Relaxed structures: HfZr3Ta2N6

In HfZr3Ta2N6, one N atom in 18 (next to 2 Hf, 2 Ta and 2 Zr) was replaced by O, S or Cl. All runs used one cell of 36 atoms, in which the atoms and the lattice relaxed.

HfZr3Ta2N6 (Cm), relaxed in r2SCAN:
{"group": "Cm", "cell": {"a": 12.242, "b": 3.095, "c": 7.698, "beta": 109.78}, "sites": [["Hf", "2a", 0.4707, 0, 0.1974], ["N", "2a", 0.0027, 0.5, 0.5077], ["N", "2a", 0.0035, 0, 0.0014], ["N", "2a", 0.1622, 0, 0.8357], ["N", "2a", 0.164, 0.5, 0.3195], ["N", "2a", 0.3285, 0.5, 0.1633], ["N", "2a", 0.3391, 0, 0.6725], ["Ta", "2a", 0.0287, 0.5, 0.8095], ["Ta", "2a", 0.1924, 0, 0.1328], ["Zr", "2a", 0.1403, 0, 0.5258], ["Zr", "2a", 0.3058, 0.5, 0.8603], ["Zr", "2a", 0.3622, 0.5, 0.4742]]}

HfZr3Ta2N6 (Cm), relaxed in PBEsol:
{"group": "Cm", "cell": {"a": 12.147, "b": 3.079, "c": 7.641, "beta": 109.62}, "sites": [["Hf", "2a", 0.4706, 0, 0.1967], ["N", "2a", 0.0027, 0.5, 0.5074], ["N", "2a", 0.0034, 0, 0.0007], ["N", "2a", 0.1622, 0, 0.8356], ["N", "2a", 0.1644, 0.5, 0.3204], ["N", "2a", 0.3286, 0.5, 0.1639], ["N", "2a", 0.3388, 0, 0.6722], ["Ta", "2a", 0.0284, 0.5, 0.8086], ["Ta", "2a", 0.1927, 0, 0.1338], ["Zr", "2a", 0.1405, 0, 0.5261], ["Zr", "2a", 0.3056, 0.5, 0.8606], ["Zr", "2a", 0.3622, 0.5, 0.4741]]}

O substituting for N (next to 2 Hf, 2 Ta and 2 Zr) in HfZr3Ta2N6 (Cm), 1 in 18, relaxed in r2SCAN:
36
Lattice="-6.1501 -4.6349 0.092 6.1501 -4.6349 -0.092 -2.5384 0 7.2685" pbc="T T T"
Zr 2.017 -6.18 1
Zr 2.038 -3.092 0.977
Zr -4.112 -4.633 1.069
N 3.733 -4.641 1.116
N -2.413 -6.18 1.225
N -2.417 -3.084 1.208
Ta -0.842 -7.722 1.395
Ta -0.842 -4.638 1.395
Ta -0.844 -1.545 1.388
N 1.144 -1.545 2.348
N 1.144 -7.717 2.353
N 1.144 -4.643 2.353
Zr 3.226 -4.638 3.377
Zr -2.923 -6.18 3.473
Zr -2.924 -3.087 3.469
N -1.277 -7.721 3.59
N -1.277 -4.638 3.59
N -1.281 -1.545 3.577
Zr 0.372 -6.18 3.781
Zr 0.361 -3.093 3.799
Zr -5.789 -4.632 3.891
N -3.742 -7.723 4.978
N -3.742 -4.636 4.978
N -3.763 -1.545 4.985
Hf -1.713 -7.744 5.83
Hf -1.713 -4.616 5.83
Hf -1.673 -1.545 5.82
N -0.01 -3.109 6.048
O -0.019 -6.18 6.055
N -6.16 -4.616 6.14
Ta 1.623 -4.602 6.246
Ta -4.573 -6.18 6.344
Ta -4.527 -3.123 6.338
N 3.574 -4.63 7.167
N -2.571 -6.18 7.256
N -2.576 -3.094 7.259

O substituting for N (next to 2 Hf, 2 Ta and 2 Zr) in HfZr3Ta2N6 (Cm), 1 in 18, relaxed in PBEsol:
36
Lattice="-6.1006 -4.6115 0.0814 6.1006 -4.6115 -0.0814 -2.5062 0 7.2185" pbc="T T T"
Zr 2.008 -6.149 0.994
Zr 2.026 -3.076 0.973
Zr -4.075 -4.61 1.054
N 3.706 -4.616 1.119
N -2.392 -6.149 1.215
N -2.394 -3.069 1.2
Ta -0.831 -7.683 1.391
Ta -0.831 -4.614 1.391
Ta -0.832 -1.537 1.384
N 1.143 -7.678 2.341
N 1.143 -4.62 2.341
N 1.143 -1.537 2.337
Zr -2.897 -6.149 3.443
Zr 3.204 -4.614 3.358
Zr -2.897 -3.072 3.44
N -1.263 -7.683 3.566
N -1.263 -4.615 3.566
N -1.265 -1.537 3.554
Zr 0.374 -6.149 3.759
Zr 0.364 -3.077 3.776
Zr -5.736 -4.609 3.857
N -3.707 -7.684 4.933
N -3.707 -4.613 4.933
N -3.729 -1.537 4.942
Hf -1.69 -7.706 5.795
Hf -1.69 -4.592 5.795
Hf -1.651 -1.537 5.787
O -0.009 -6.149 6.011
N 0 -3.091 6.006
N -6.101 -4.595 6.088
Ta 1.616 -4.581 6.202
Ta -4.528 -6.149 6.289
Ta -4.485 -3.104 6.283
N 3.557 -4.607 7.132
N -2.537 -6.149 7.209
N -2.544 -3.078 7.214

S substituting for N (next to 2 Hf, 2 Ta and 2 Zr) in HfZr3Ta2N6 (Cm), 1 in 18, relaxed in r2SCAN:
36
Lattice="-6.2005 -4.6731 0.0913 6.2005 -4.6731 -0.0913 -2.5574 0 7.3357" pbc="T T T"
N 6.177 -4.678 -0.071
N -0.076 -6.231 0.014
N -0.023 -3.11 0.021
Zr 2.051 -3.116 0.989
Zr 2.029 -6.231 1.105
Zr -4.149 -4.673 1.081
N 3.779 -4.658 1.147
N -2.447 -6.231 1.24
N -2.421 -3.13 1.238
Ta -0.861 -7.778 1.411
Ta -0.861 -4.684 1.411
Ta -0.837 -1.558 1.407
N 1.15 -7.819 2.367
N 1.15 -4.642 2.367
N 1.152 -1.558 2.375
Zr 3.263 -4.687 3.414
Zr -2.956 -6.231 3.496
Zr -2.938 -3.102 3.505
N -1.298 -7.788 3.603
N -1.298 -4.674 3.603
N -1.276 -1.558 3.601
Zr 0.374 -6.231 3.711
Zr 0.368 -3.115 3.829
Zr -5.832 -4.674 3.921
N -3.788 -7.764 5.002
N -3.788 -4.698 5.002
N -3.728 -1.558 5.002
Hf -1.782 -7.886 5.865
Hf -1.782 -4.576 5.865
Hf -1.69 -1.558 5.85
S -0.012 -6.231 6.097
N -0.002 -3.098 6.115
N -6.202 -4.691 6.206
Ta 1.684 -4.572 6.327
Ta -4.609 -6.231 6.414
Ta -4.517 -3.217 6.418

S substituting for N (next to 2 Hf, 2 Ta and 2 Zr) in HfZr3Ta2N6 (Cm), 1 in 18, relaxed in PBEsol:
36
Lattice="-6.148 -4.6478 0.0827 6.148 -4.6478 -0.0827 -2.5263 0 7.2848" pbc="T T T"
N -0.069 -6.197 0.014
N -0.022 -3.089 0.027
N -0.022 -0.01 0.027
Zr 2.041 -3.098 0.983
Zr 2.013 -6.197 1.096
Zr -4.107 -4.648 1.066
N 3.748 -4.636 1.146
N -2.42 -6.197 1.229
N -2.4 -3.11 1.229
Ta -0.847 -7.74 1.405
Ta -0.847 -4.655 1.405
Ta -0.83 -1.549 1.403
N 1.148 -7.781 2.356
N 1.148 -4.614 2.356
N 1.15 -1.549 2.362
Zr 3.236 -4.657 3.392
Zr -2.924 -6.197 3.468
Zr -2.912 -3.089 3.475
N -1.283 -7.747 3.581
N -1.283 -4.647 3.581
N -1.267 -1.549 3.58
Zr 0.379 -6.197 3.692
Zr 0.367 -3.097 3.807
Zr -5.781 -4.649 3.89
N -3.754 -7.72 4.953
N -3.754 -4.674 4.953
N -3.7 -1.549 4.963
Hf -1.76 -7.836 5.833
Hf -1.76 -4.558 5.833
Hf -1.666 -1.549 5.825
S -0.005 -6.197 6.055
N 0.004 -3.083 6.069
N -6.144 -4.663 6.151
Ta 1.676 -4.549 6.277
Ta -4.565 -6.197 6.357
Ta -4.472 -3.197 6.36

Cl substituting for N (next to 2 Hf, 2 Ta and 2 Zr) in HfZr3Ta2N6 (Cm), 1 in 18, relaxed in r2SCAN:
36
Lattice="-6.2239 -4.6649 0.1075 6.2239 -4.6649 -0.1075 -2.5862 0 7.3294" pbc="T T T"
N 6.2 -4.669 -0.084
N -0.065 -6.22 0.009
N -0.024 -3.106 0.024
Zr 2.06 -3.114 0.978
Zr 2.024 -6.22 1.111
Zr -4.163 -4.66 1.085
N 3.785 -4.658 1.119
N -2.454 -6.22 1.241
N -2.439 -3.116 1.227
Ta -0.87 -7.762 1.412
Ta -0.87 -4.678 1.412
Ta -0.854 -1.555 1.406
N 1.147 -7.802 2.362
N 1.147 -4.637 2.362
N 1.149 -1.555 2.365
Zr 3.269 -4.681 3.397
Zr -2.969 -6.22 3.5
Zr -2.955 -3.094 3.505
N -1.305 -7.77 3.616
N -1.305 -4.67 3.616
N -1.294 -1.555 3.602
Zr 0.377 -6.22 3.694
Zr 0.358 -3.111 3.825
Zr -5.866 -4.664 3.932
N -3.814 -7.747 5
N -3.814 -4.693 5
N -3.78 -1.555 5.012
Hf -1.715 -1.555 5.841
Hf -1.823 -7.885 5.861
Hf -1.823 -4.555 5.861
Cl -0.031 -6.22 6.092
N -0.017 -3.11 6.1
N -6.241 -4.665 6.207
Ta 1.697 -4.544 6.307
Ta -4.643 -6.22 6.416
Ta -4.527 -3.231 6.415

Cl substituting for N (next to 2 Hf, 2 Ta and 2 Zr) in HfZr3Ta2N6 (Cm), 1 in 18, relaxed in PBEsol:
36
Lattice="-6.1692 -4.6393 0.0951 6.1692 -4.6393 -0.0951 -2.5497 0 7.2773" pbc="T T T"
N -0.057 -6.186 0.007
N -0.021 -3.084 0.03
N -0.021 -0.009 0.03
Zr 2.049 -3.096 0.973
Zr 2.01 -6.186 1.101
Zr -4.12 -4.636 1.068
N 3.754 -4.635 1.123
N -2.427 -6.186 1.23
N -2.415 -3.097 1.218
Ta -0.855 -7.724 1.407
Ta -0.855 -4.648 1.407
Ta -0.842 -1.546 1.401
N 1.147 -7.762 2.352
N 1.147 -4.609 2.352
N 1.149 -1.546 2.353
Zr 3.243 -4.651 3.377
Zr -2.937 -6.186 3.468
Zr -2.926 -3.081 3.472
N -1.289 -7.729 3.59
N -1.289 -4.642 3.59
N -1.279 -1.546 3.579
Zr 0.379 -6.186 3.679
Zr 0.361 -3.094 3.803
Zr -5.809 -4.638 3.898
N -3.777 -7.703 4.948
N -3.777 -4.668 4.948
N -3.747 -1.546 4.972
Hf -1.797 -7.832 5.826
Hf -1.797 -4.539 5.826
Hf -1.684 -1.546 5.815
Cl -0.021 -6.186 6.052
N -0.008 -3.094 6.055
N -6.177 -4.639 6.15
Ta 1.692 -4.525 6.261
Ta -4.594 -6.186 6.357
Ta -4.477 -3.207 6.356
